Relaxed structures: NiCuAl

Films of NiCuAl with (110) faces were cut to different thicknesses. Each has the bulk's composition, and bare surfaces. The in-plane lattice was held at the bulk's, and all atoms relaxed.

The (110) surface of NiCuAl (I4mm), 4.1 Å film, relaxed in r2SCAN (VASP):
6
Lattice="4.6652 0.0335 0 -1.8298 3.6713 0 0 0 15.0617" pbc="T T F"
Al 1.286 0.641 6.381
Cu -0.88 1.853 6.542
Ni 1.515 3.047 6.648
Ni 2.43 1.211 8.414
Cu 0.034 0.017 8.52
Al 0.371 2.477 8.681

The (110) surface of NiCuAl (I4mm), 4.1 Å film, relaxed in PBEsol (VASP):
6
Lattice="4.6216 0.0001 0 -1.8391 3.6901 0 0 0 15.0617" pbc="T T F"
Al 1.265 0.63 6.358
Cu -0.883 1.863 6.532
Ni 1.481 3.041 6.656
Ni 2.401 1.196 8.406
Cu 0.037 0.018 8.53
Al 0.345 2.475 8.704

The (110) surface of NiCuAl (I4mm), 6.2 Å film, relaxed in r2SCAN (VASP):
9
Lattice="4.6652 0.0335 0 -1.8298 3.6713 0 0 0 17.1235" pbc="T T F"
Al 1.291 0.643 6.44
Cu -0.907 1.84 6.516
Ni 1.531 3.055 6.614
Cu 0.01 0.005 8.562
Ni 2.471 1.232 8.562
Al 0.365 2.474 8.562
Ni 1.531 3.055 10.509
Cu -0.907 1.84 10.607
Al 1.291 0.643 10.684

The (110) surface of NiCuAl (I4mm), 8.2 Å film, relaxed in r2SCAN (VASP):
12
Lattice="4.6652 0.0335 0 -1.8298 3.6713 0 0 0 19.1852" pbc="T T F"
Al 1.3 0.648 6.421
Cu -0.909 1.839 6.505
Ni 1.53 3.054 6.626
Ni 2.467 1.23 8.559
Al 0.37 2.476 8.582
Cu 2.832 3.703 8.563
Al 1.285 0.641 10.603
Cu 3.747 1.867 10.622
Ni 1.553 3.065 10.626
Ni 2.445 1.219 12.559
Cu 0.006 0.003 12.681
Al 0.385 2.484 12.765

The (110) surface of NiCuAl (I4mm), 10.3 Å film, relaxed in r2SCAN (VASP):
15
Lattice="4.6652 0.0335 0 -1.8298 3.6713 0 0 0 21.2469" pbc="T T F"
Al 1.299 0.647 6.425
Cu -0.91 1.838 6.517
Ni 1.54 3.059 6.637
Cu 0.003 0.002 8.572
Ni 2.46 1.226 8.566
Al 0.366 2.474 8.582
Al 1.295 0.646 10.623
Cu 3.732 1.86 10.623
Ni 1.553 3.066 10.623
Cu 0.003 0.002 12.675
Ni 2.46 1.226 12.681
Al 0.366 2.474 12.665
Ni 1.54 3.059 14.61
Cu -0.91 1.838 14.73
Al 1.299 0.647 14.821
